Relaxed structures: Ga4P3As

Biaxial strain was applied to Ga4P3As in the (11-20) plane. Positive strain is tensile. The atoms and the rest of the lattice relaxed, so that the only stress is the imposed one.

Ga4P3As (P3m1), relaxed in PBEsol+D3(BJ) (GPAW):
{"group": "P3m1", "cell": {"a": 3.868, "c": 12.751}, "sites": [["As", "1a", 0, 0, 0.4362], ["Ga", "1a", 0, 0, 0.2448], ["Ga", "1a", 0, 0, 0.7517], ["Ga", "1c", "2/3", "1/3", 0.5054], ["Ga", "1c", "2/3", "1/3", 0.9984], ["P", "1a", 0, 0, 0.9371], ["P", "1c", "2/3", "1/3", 0.1839], ["P", "1c", "2/3", "1/3", 0.6905]]}

Ga4P3As (P3m1), relaxed in SCAN+rVV10 (VASP):
{"group": "P3m1", "cell": {"a": 3.868, "c": 12.78}, "sites": [["As", "1a", 0, 0, 0.4363], ["Ga", "1a", 0, 0, 0.2449], ["Ga", "1a", 0, 0, 0.752], ["Ga", "1c", "2/3", "1/3", 0.5053], ["Ga", "1c", "2/3", "1/3", 0.9987], ["P", "1a", 0, 0, 0.9373], ["P", "1c", "2/3", "1/3", 0.1836], ["P", "1c", "2/3", "1/3", 0.6898]]}

Ga4P3As (P3m1), -1% biaxial strain in the (11-20) plane, relaxed in r2SCAN (our DFT code):
{"group": "Cm", "cell": {"a": 6.653, "b": 3.901, "c": 12.67, "beta": 90.0}, "sites": [["As", "2a", 0.0021, 0, 0.4366], ["Ga", "2a", 0.1669, 0.5, 0.5052], ["Ga", "2a", 0.1669, 0.5, 0.9982], ["Ga", "2a", 0.4997, 0.5, 0.2445], ["Ga", "2a", 0.4997, 0.5, 0.7514], ["P", "2a", 0.0019, 0, 0.9373], ["P", "2a", 0.1647, 0.5, 0.1841], ["P", "2a", 0.1648, 0.5, 0.6906]]}

Ga4P3As (P3m1), -1% biaxial strain in the (11-20) plane, relaxed in PBEsol (our DFT code):
{"group": "Cm", "cell": {"a": 6.638, "b": 3.894, "c": 12.635, "beta": 90.0}, "sites": [["As", "2a", 0.0023, 0, 0.4365], ["Ga", "2a", 0.167, 0.5, 0.998], ["Ga", "2a", 0.167, 0.5, 0.5055], ["Ga", "2a", 0.4996, 0.5, 0.2442], ["Ga", "2a", 0.4997, 0.5, 0.7514], ["P", "2a", 0.002, 0, 0.9374], ["P", "2a", 0.1645, 0.5, 0.1841], ["P", "2a", 0.1647, 0.5, 0.6908]]}

Ga4P3As (P3m1), -1% biaxial strain in the (11-20) plane, relaxed in PBEsol+D3(BJ) (GPAW):
{"group": "Cm", "cell": {"a": 6.633, "b": 3.895, "c": 12.623, "beta": 90.0}, "sites": [["As", "2a", 0.0028, 0, 0.4364], ["Ga", "2a", 0.1672, 0.5, 0.9981], ["Ga", "2a", 0.1672, 0.5, 0.5051], ["Ga", "2a", 0.4993, 0.5, 0.2445], ["Ga", "2a", 0.4995, 0.5, 0.7513], ["P", "2a", 0.0025, 0, 0.9375], ["P", "2a", 0.164, 0.5, 0.1843], ["P", "2a", 0.1642, 0.5, 0.6908]]}

Ga4P3As (P3m1), -1% biaxial strain in the (11-20) plane, relaxed in SCAN+rVV10 (VASP):
{"group": "Cm", "cell": {"a": 6.632, "b": 3.889, "c": 12.655, "beta": 90.0}, "sites": [["As", "2a", 0.0013, 0, 0.4364], ["Ga", "2a", 0.0071, 0, 0.7519], ["Ga", "2a", 0.1659, 0.5, 0.9985], ["Ga", "2a", 0.1662, 0.5, 0.505], ["Ga", "2a", 0.4937, 0.5, 0.2447], ["P", "2a", 0.0014, 0, 0.9376], ["P", "2a", 0.159, 0.5, 0.1839], ["P", "2a", 0.172, 0.5, 0.6901]]}

Ga4P3As (P3m1), -0.5% biaxial strain in the (11-20) plane, relaxed in r2SCAN (our DFT code):
{"group": "Cm", "cell": {"a": 6.686, "b": 3.89, "c": 12.734, "beta": 90.0}, "sites": [["As", "2a", 0.0009, 0, 0.4366], ["Ga", "2a", 0.1666, 0.5, 0.5054], ["Ga", "2a", 0.1668, 0.5, 0.9983], ["Ga", "2a", 0.4999, 0.5, 0.7515], ["Ga", "2a", 0.5, 0.5, 0.2447], ["P", "2a", 0.0009, 0, 0.9371], ["P", "2a", 0.1658, 0.5, 0.6904], ["P", "2a", 0.1659, 0.5, 0.184]]}

Ga4P3As (P3m1), -0.5% biaxial strain in the (11-20) plane, relaxed in PBEsol (our DFT code):
{"group": "Cm", "cell": {"a": 6.672, "b": 3.883, "c": 12.699, "beta": 90.0}, "sites": [["As", "2a", 0.0009, 0, 0.4365], ["Ga", "2a", 0, 0, 0.2444], ["Ga", "2a", 0.1666, 0.5, 0.5056], ["Ga", "2a", 0.1668, 0.5, 0.9982], ["Ga", "2a", 0.4999, 0.5, 0.7516], ["P", "2a", 0.0009, 0, 0.9372], ["P", "2a", 0.1658, 0.5, 0.6907], ["P", "2a", 0.1658, 0.5, 0.1839]]}

Ga4P3As (P3m1), -0.5% biaxial strain in the (11-20) plane, relaxed in PBEsol+D3(BJ) (GPAW):
{"group": "Cm", "cell": {"a": 6.667, "b": 3.881, "c": 12.687, "beta": 90.0}, "sites": [["As", "2a", 0.0013, 0, 0.4363], ["Ga", "2a", 0.1669, 0.5, 0.9982], ["Ga", "2a", 0.1669, 0.5, 0.5052], ["Ga", "2a", 0.4997, 0.5, 0.2447], ["Ga", "2a", 0.4998, 0.5, 0.7515], ["P", "2a", 0.0012, 0, 0.9373], ["P", "2a", 0.1654, 0.5, 0.1841], ["P", "2a", 0.1655, 0.5, 0.6906]]}

Ga4P3As (P3m1), +0.5% biaxial strain in the (11-20) plane, relaxed in r2SCAN (our DFT code):
{"group": "Cm", "cell": {"a": 6.754, "b": 3.87, "c": 12.862, "beta": 90.0}, "sites": [["As", "2a", 0.0009, 0, 0.5636], ["Ga", "2a", 0.3334, 0, 0.4944], ["Ga", "2a", 0.3334, 0, 0.0015], ["Ga", "2a", 0.4999, 0.5, 0.7551], ["Ga", "2a", 0.4999, 0.5, 0.2482], ["P", "2a", 0.0008, 0, 0.0631], ["P", "2a", 0.3325, 0, 0.8163], ["P", "2a", 0.3325, 0, 0.3098]]}

Ga4P3As (P3m1), +0.5% biaxial strain in the (11-20) plane, relaxed in PBEsol (our DFT code):
{"group": "Cm", "cell": {"a": 6.739, "b": 3.861, "c": 12.826, "beta": 90.0}, "sites": [["As", "2a", 0.0009, 0, 0.5637], ["Ga", "2a", 0.3334, 0, 0.4942], ["Ga", "2a", 0.3334, 0, 0.0016], ["Ga", "2a", 0.4999, 0.5, 0.7554], ["Ga", "2a", 0.4999, 0.5, 0.2482], ["P", "2a", 0.0008, 0, 0.063], ["P", "2a", 0.3325, 0, 0.8164], ["P", "2a", 0.3325, 0, 0.3096]]}

Ga4P3As (P3m1), +0.5% biaxial strain in the (11-20) plane, relaxed in PBEsol+D3(BJ) (GPAW):
{"group": "Cm", "cell": {"a": 6.734, "b": 3.856, "c": 12.815, "beta": 90.0}, "sites": [["As", "2a", 0.0012, 0, 0.5639], ["Ga", "2a", 0.3335, 0, 0.0015], ["Ga", "2a", 0.3335, 0, 0.4945], ["Ga", "2a", 0.4998, 0.5, 0.755], ["Ga", "2a", 0.4999, 0.5, 0.2482], ["P", "2a", 0.001, 0, 0.063], ["P", "2a", 0.3322, 0, 0.8162], ["P", "2a", 0.3323, 0, 0.3097]]}

Ga4P3As (P3m1), +0.5% biaxial strain in the (11-20) plane, relaxed in SCAN+rVV10 (VASP):
{"group": "Cm", "cell": {"a": 6.733, "b": 3.858, "c": 12.847, "beta": 90.0}, "sites": [["As", "2a", 0.0016, 0, 0.5638], ["Ga", "2a", 0.0011, 0, 0.2478], ["Ga", "2a", 0.3341, 0, 0.4944], ["Ga", "2a", 0.3345, 0, 0.0014], ["Ga", "2a", 0.4969, 0.5, 0.7552], ["P", "2a", 0.0019, 0, 0.0628], ["P", "2a", 0.3292, 0, 0.8165], ["P", "2a", 0.3341, 0, 0.3102]]}

Ga4P3As (P3m1), +1% biaxial strain in the (11-20) plane, relaxed in r2SCAN (our DFT code):
{"group": "Cm", "cell": {"a": 6.787, "b": 3.861, "c": 12.926, "beta": 90.0}, "sites": [["As", "2a", 0.0017, 0, 0.5636], ["Ga", "2a", 0.3334, 0, 0.4943], ["Ga", "2a", 0.3335, 0, 0.0014], ["Ga", "2a", 0.4998, 0.5, 0.755], ["Ga", "2a", 0.4998, 0.5, 0.2481], ["P", "2a", 0.0015, 0, 0.0632], ["P", "2a", 0.3318, 0, 0.8164], ["P", "2a", 0.3318, 0, 0.3099]]}

Ga4P3As (P3m1), +1% biaxial strain in the (11-20) plane, relaxed in PBEsol (our DFT code):
{"group": "Cm", "cell": {"a": 6.772, "b": 3.851, "c": 12.89, "beta": 90.0}, "sites": [["As", "2a", 0.0018, 0, 0.5638], ["Ga", "2a", 0.3334, 0, 0.4941], ["Ga", "2a", 0.3335, 0, 0.0015], ["Ga", "2a", 0.4998, 0.5, 0.7553], ["Ga", "2a", 0.4998, 0.5, 0.2481], ["P", "2a", 0.0016, 0, 0.0632], ["P", "2a", 0.3317, 0, 0.8165], ["P", "2a", 0.3317, 0, 0.3097]]}

Ga4P3As (P3m1), +1% biaxial strain in the (11-20) plane, relaxed in PBEsol+D3(BJ) (GPAW):
{"group": "Cm", "cell": {"a": 6.767, "b": 3.845, "c": 12.878, "beta": 90.0}, "sites": [["As", "2a", 0.0022, 0, 0.564], ["Ga", "2a", 0.3336, 0, 0.4943], ["Ga", "2a", 0.3336, 0, 0.0013], ["Ga", "2a", 0.4997, 0.5, 0.7549], ["Ga", "2a", 0.4998, 0.5, 0.2481], ["P", "2a", 0.002, 0, 0.0632], ["P", "2a", 0.3313, 0, 0.8164], ["P", "2a", 0.3314, 0, 0.3098]]}

Ga4P3As (P3m1), +1% biaxial strain in the (11-20) plane, relaxed in SCAN+rVV10 (VASP):
{"group": "Cm", "cell": {"a": 6.766, "b": 3.85, "c": 12.911, "beta": 90.0}, "sites": [["As", "2a", 0.002, 0, 0.5639], ["Ga", "2a", 0.3334, 0, 0.0014], ["Ga", "2a", 0.3336, 0, 0.4946], ["Ga", "2a", 0.4996, 0.5, 0.2474], ["Ga", "2a", 0.4997, 0.5, 0.7547], ["P", "2a", 0.0015, 0, 0.063], ["P", "2a", 0.3317, 0, 0.8167], ["P", "2a", 0.3318, 0, 0.3103]]}

Ga4P3As (P3m1), +1% biaxial strain in the (11-20) plane, other dimensions held, relaxed in r2SCAN (our DFT code):
{"group": "Cm", "cell": {"a": 6.787, "b": 3.88, "c": 12.926, "beta": 90.0}, "sites": [["As", "2a", 0.0012, 0, 0.5635], ["Ga", "2a", 0.3334, 0, 0.4944], ["Ga", "2a", 0.3335, 0, 0.0015], ["Ga", "2a", 0.4998, 0.5, 0.7551], ["Ga", "2a", 0.4999, 0.5, 0.2482], ["P", "2a", 0.001, 0, 0.0631], ["P", "2a", 0.3323, 0, 0.8163], ["P", "2a", 0.3323, 0, 0.3098]]}

Ga4P3As (P3m1), +1% biaxial strain in the (11-20) plane, other dimensions held, relaxed in PBEsol (our DFT code):
{"group": "Cm", "cell": {"a": 6.772, "b": 3.871, "c": 12.89, "beta": 90.0}, "sites": [["As", "2a", 0.0012, 0, 0.5636], ["Ga", "2a", 0.3334, 0, 0.4942], ["Ga", "2a", 0.3335, 0, 0.0016], ["Ga", "2a", 0.4999, 0.5, 0.7553], ["Ga", "2a", 0.4999, 0.5, 0.2482], ["P", "2a", 0.0011, 0, 0.0631], ["P", "2a", 0.3322, 0, 0.8164], ["P", "2a", 0.3322, 0, 0.3096]]}

Ga4P3As (P3m1), +1% biaxial strain in the (11-20) plane, other dimensions held, relaxed in PBEsol+D3(BJ) (GPAW):
{"group": "Cm", "cell": {"a": 6.767, "b": 3.868, "c": 12.878, "beta": 90.0}, "sites": [["As", "2a", 0.0014, 0, 0.5638], ["Ga", "2a", 0.3335, 0, 0.4945], ["Ga", "2a", 0.3335, 0, 0.0015], ["Ga", "2a", 0.4998, 0.5, 0.755], ["Ga", "2a", 0.4998, 0.5, 0.2482], ["P", "2a", 0.0012, 0, 0.063], ["P", "2a", 0.3321, 0, 0.8163], ["P", "2a", 0.3321, 0, 0.3097]]}

Ga4P3As (P3m1), +1% biaxial strain in the (11-20) plane, other dimensions held, relaxed in SCAN+rVV10 (VASP):
{"group": "Cm", "cell": {"a": 6.766, "b": 3.868, "c": 12.911, "beta": 90.0}, "sites": [["As", "2a", 0.0025, 0, 0.5634], ["Ga", "2a", 0.0006, 0, 0.7542], ["Ga", "2a", 0.3345, 0, 0.4946], ["Ga", "2a", 0.3372, 0, 0.0015], ["Ga", "2a", 0.4941, 0.5, 0.2482], ["P", "2a", 0.0041, 0, 0.0632], ["P", "2a", 0.3268, 0, 0.3104], ["P", "2a", 0.3335, 0, 0.8164]]}
